Crystal record: In3Al2P5 (R-3m)

In3Al2P5 was modelled from In3Al2N5 (R-3m; itself made from InN by substitution) by replacing N by P.

Method
We optimised the atoms and lattice with plane-wave r2SCAN in VASP, keeping the symmetry. For comparison we relaxed it with MS1 (VASP).

Computing times, on virtual CPUs of a shared Intel Xeon server
Method | k-points | One run
r2SCAN (VASP) | 11×11×11 | 3.1 min on 12 CPUs
r2SCAN+D3(BJ) (VASP) | 11×11×11 | 15 min on 4 CPUs
MS1 (VASP) | 11×11×11 | 3.4 min on 16 CPUs
HSE06 (VASP) | 6×6×6 | 85 min on 16 CPUs
One run is the wall time to compute the 10-atom cell from scratch, at fixed geometry with those k-points, plus any analysis of its bands, orbitals and charges, which differs between methods.

The formation energy's elemental references include orthorhombic P. MS1 is a meta-GGA “made simple”, with one fitted parameter. The density of states is a broadened average over interpolated bands, and can be 20% or more from the value at the Fermi level itself.

Structure
data_In3Al2P5
_symmetry_space_group_name_H-M 'R-3m'
_symmetry_Int_Tables_number 166
_cell_length_a 3.758
_cell_length_b 3.758
_cell_length_c 46.207
_cell_angle_alpha 90
_cell_angle_beta 90
_cell_angle_gamma 120
loop_
_atom_site_label
_atom_site_fract_x
_atom_site_fract_y
_atom_site_fract_z
P1 0 0 0.0949
P2 0 0 0.5
P3 0 0 0.2968
Al1 0 0 0.3989
In1 0 0 0.2019
In2 0 0 0

Properties
Property | r2SCAN | MS1
Formation energy (eV/atom) | −0.180 | −0.079
Volume per atom (Å³) | 18.83 | 18.86
Density of states at E_F (states/eV per atom) | 0.43 | 0.43

It has no band gap in r2SCAN, and the states at the Fermi level are mainly P p.